Relaxed structures: ZrPbO4

Films of ZrPbO4 with (110) faces were cut to different thicknesses. Each has the bulk's composition, and bare surfaces. Indices refer to the conventional cell of the ordered crystal (I41md). On the tetragonal axes of the simpler crystal in which Zr and Pb aren't told apart, (110) is of the type {100}. The in-plane lattice was held at the bulk's, and all atoms relaxed.

ZrPbO4 (I41md), relaxed in PBEsol (VASP):
{"group": "I4_1md", "cell": {"a": 6.937, "c": 6.709}, "sites": [["O", "8b", 0, 0.3029, 0.2571], ["O", "8b", 0, 0.3082, 0.7391], ["Pb", "4a", 0, 0, 0.7502], ["Zr", "4a", 0, 0, 0.2429]]}

ZrPbO4 (I41md), relaxed in r2SCAN (VASP):
{"group": "I4_1md", "cell": {"a": 6.947, "c": 6.721}, "sites": [["O", "8b", 0, 0.3032, 0.2562], ["O", "8b", 0, 0.3075, 0.74], ["Pb", "4a", 0, 0, 0.7499], ["Zr", "4a", 0, 0, 0.2434]]}

The (110) surface of ZrPbO4 (I41md), 4.9 Å film, relaxed in HSE06 (VASP):
12
Lattice="5.9222 -0.0117 0 -2.1593 5.5146 0 0 0 17.3857" pbc="T T F"
O -0.354 2.351 6.444
O 1.389 5.101 6.422
Pb 4.093 1.276 7.447
Zr 0.083 3.995 7.461
O 4.002 3.36 8.209
O 2.13 0.505 8.406
O 1.05 3.262 8.98
O 5.081 0.603 9.177
Zr 1.163 1.238 9.925
Pb 3.014 4.034 9.939
O -1.434 5.108 10.942
O 2.469 2.344 10.964

The (110) surface of ZrPbO4 (I41md), 4.9 Å film, relaxed in PBEsol (VASP):
12
Lattice="5.9422 0.0004 0 -2.1553 5.5376 0 0 0 17.3857" pbc="T T F"
O -0.351 2.369 6.433
O 1.422 5.104 6.425
Pb 4.101 1.295 7.456
Zr 0.103 4.009 7.455
O 4.015 3.426 8.168
O 2.126 0.491 8.397
O 1.049 3.26 8.989
O 5.093 0.657 9.218
Zr 1.18 1.24 9.931
Pb 3.023 4.064 9.93
O 2.5 2.335 10.961
O -1.429 5.137 10.953

The (110) surface of ZrPbO4 (I41md), 4.9 Å film, relaxed in r2SCAN (VASP):
12
Lattice="5.9517 0.0011 0 -2.158 5.5467 0 0 0 17.3857" pbc="T T F"
O -0.343 2.366 6.437
O 1.435 5.11 6.43
Pb 4.106 1.3 7.445
Zr 0.095 4.02 7.456
O 4.019 3.42 8.184
O 2.123 0.507 8.389
O 1.044 3.281 8.997
O 5.098 0.647 9.202
Zr 1.174 1.247 9.929
Pb 3.027 4.074 9.941
O -1.422 5.139 10.949
O 2.514 2.337 10.956

The (110) surface of ZrPbO4 (I41md), 7.4 Å film, relaxed in HSE06 (VASP):
18
Lattice="5.9222 -0.0117 0 -2.1593 5.5146 0 0 0 19.8383" pbc="T T F"
O -0.619 2.505 6.429
O 1.326 5.077 6.449
Pb 3.911 1.351 7.43
Zr -0.032 4.091 7.487
O 2.05 0.634 8.318
O 3.906 3.433 8.324
O 5.128 0.669 9.029
O 1.003 3.283 8.965
Zr 0.948 1.386 9.919
Pb 2.846 4.162 9.919
O -1.236 5.021 10.81
O 2.696 2.125 10.873
O -0.153 2.141 11.52
O 1.782 4.885 11.515
Zr 3.824 1.455 12.351
Pb -0.16 4.135 12.408
O 2.559 0.332 13.409
O 4.25 3.078 13.389

The (110) surface of ZrPbO4 (I41md), 7.4 Å film, relaxed in PBEsol (VASP):
18
Lattice="5.9422 0.0004 0 -2.1553 5.5376 0 0 0 19.8383" pbc="T T F"
O -0.596 2.526 6.433
O 1.361 5.089 6.453
Pb 3.911 1.375 7.431
Zr -0.011 4.112 7.489
O 2.018 0.63 8.298
O 3.914 3.478 8.274
O 0.999 3.295 8.985
O 5.131 0.707 9.055
Zr 0.953 1.393 9.919
Pb 2.866 4.191 9.919
O -1.203 5.038 10.784
O 2.709 2.126 10.854
O -0.145 2.109 11.54
O 1.821 4.909 11.564
Zr 3.836 1.482 12.349
Pb -0.137 4.144 12.408
O 2.57 0.362 13.406
O 4.249 3.114 13.386

The (110) surface of ZrPbO4 (I41md), 7.4 Å film, relaxed in r2SCAN (VASP):
18
Lattice="5.9517 0.0011 0 -2.158 5.5467 0 0 0 19.8383" pbc="T T F"
O -0.586 2.514 6.427
O 1.371 5.094 6.451
Pb 3.926 1.375 7.421
Zr -0.013 4.117 7.482
O 2.037 0.636 8.3
O 3.927 3.477 8.29
O 5.14 0.701 9.048
O 1.004 3.306 8.98
Zr 0.953 1.394 9.919
Pb 2.87 4.198 9.919
O -1.211 5.044 10.791
O 2.717 2.135 10.858
O -0.146 2.129 11.539
O 1.815 4.921 11.549
Zr 3.841 1.481 12.356
Pb -0.143 4.157 12.417
O 2.556 0.366 13.411
O 4.249 3.126 13.387

The (110) surface of ZrPbO4 (I41md), 9.8 Å film, relaxed in HSE06 (VASP):
24
Lattice="5.9222 -0.0117 0 -2.1593 5.5146 0 0 0 22.291" pbc="T T F"
O -0.517 2.435 6.429
O 1.372 5.058 6.438
Pb 3.995 1.298 7.445
Zr 0.029 4.037 7.471
O 3.974 3.373 8.292
O 2.121 0.568 8.364
O 5.216 0.581 9.024
O 1.063 3.238 8.953
Zr 1.05 1.345 9.935
Pb 2.903 4.099 9.91
O 2.723 2.161 10.863
O -1.243 4.981 10.871
O -0.238 2.167 11.428
O 1.718 4.975 11.42
Zr 4.011 1.339 12.356
Pb -0.058 4.105 12.381
O 2.255 0.587 13.267
O 4.024 3.232 13.338
O 5.082 0.562 13.927
O 1.013 3.379 13.999
Pb 1.034 1.304 14.846
Zr 2.99 4.031 14.82
O 2.444 2.429 15.861
O -1.589 5.064 15.853

The (110) surface of ZrPbO4 (I41md), 9.8 Å film, relaxed in PBEsol (VASP):
24
Lattice="5.9422 0.0004 0 -2.1553 5.5376 0 0 0 22.291" pbc="T T F"
O -0.501 2.452 6.423
O 1.399 5.069 6.432
Pb 4 1.316 7.444
Zr 0.049 4.052 7.465
O 3.979 3.427 8.232
O 2.105 0.553 8.358
O 5.238 0.627 9.044
O 1.059 3.237 8.958
Zr 1.071 1.351 9.948
Pb 2.916 4.13 9.894
O 2.755 2.165 10.845
O -1.238 5.007 10.863
O -0.216 2.164 11.446
O 1.733 5.007 11.428
Zr 4.043 1.351 12.343
Pb -0.055 4.13 12.397
O 2.266 0.627 13.247
O 4.03 3.238 13.333
O 5.076 0.554 13.933
O 1.008 3.426 14.059
Pb 1.029 1.316 14.847
Zr 3.02 4.052 14.826
O 2.47 2.452 15.868
O -1.573 5.068 15.859

The (110) surface of ZrPbO4 (I41md), 9.8 Å film, relaxed in r2SCAN (VASP):
24
Lattice="5.9517 0.0011 0 -2.158 5.5467 0 0 0 22.291" pbc="T T F"
O -0.493 2.444 6.417
O 1.406 5.077 6.426
Pb 4.009 1.319 7.431
Zr 0.044 4.061 7.456
O 3.993 3.423 8.251
O 2.115 0.565 8.35
O 5.237 0.618 9.033
O 1.063 3.257 8.954
Zr 1.061 1.358 9.937
Pb 2.923 4.137 9.899
O 2.75 2.174 10.849
O -1.235 5.014 10.86
O -0.226 2.173 11.442
O 1.74 5.014 11.431
Zr 4.037 1.358 12.354
Pb -0.053 4.137 12.392
O 2.261 0.617 13.257
O 4.038 3.257 13.337
O 5.091 0.566 13.941
O 1.017 3.423 14.04
Zr 3.02 4.062 14.835
Pb 1.033 1.319 14.86
O 2.483 2.444 15.873
O -1.57 5.077 15.865
